Relaxed structures: NbV3O8

In NbV3O8, every V atom was replaced by Ti or Ta. Each began in the structure of NbV3O8, and the atoms and the lattice relaxed within its symmetry.

NbTa3O8 (Immm), held on the lattice of NbV3O8, relaxed in PBEsol (VASP):
{"group": "Immm", "cell": {"a": 5.774, "b": 6.495, "c": 6.522}, "sites": [["Nb", "2d", 0, 0.5, 0], ["O", "4g", 0, 0.2063, 0], ["O", "4h", 0, 0.2939, 0.5], ["O", "8m", 0.2468, 0, 0.2923], ["Ta", "2c", 0, 0, 0.5], ["Ta", "4e", 0.249, 0, 0]]}
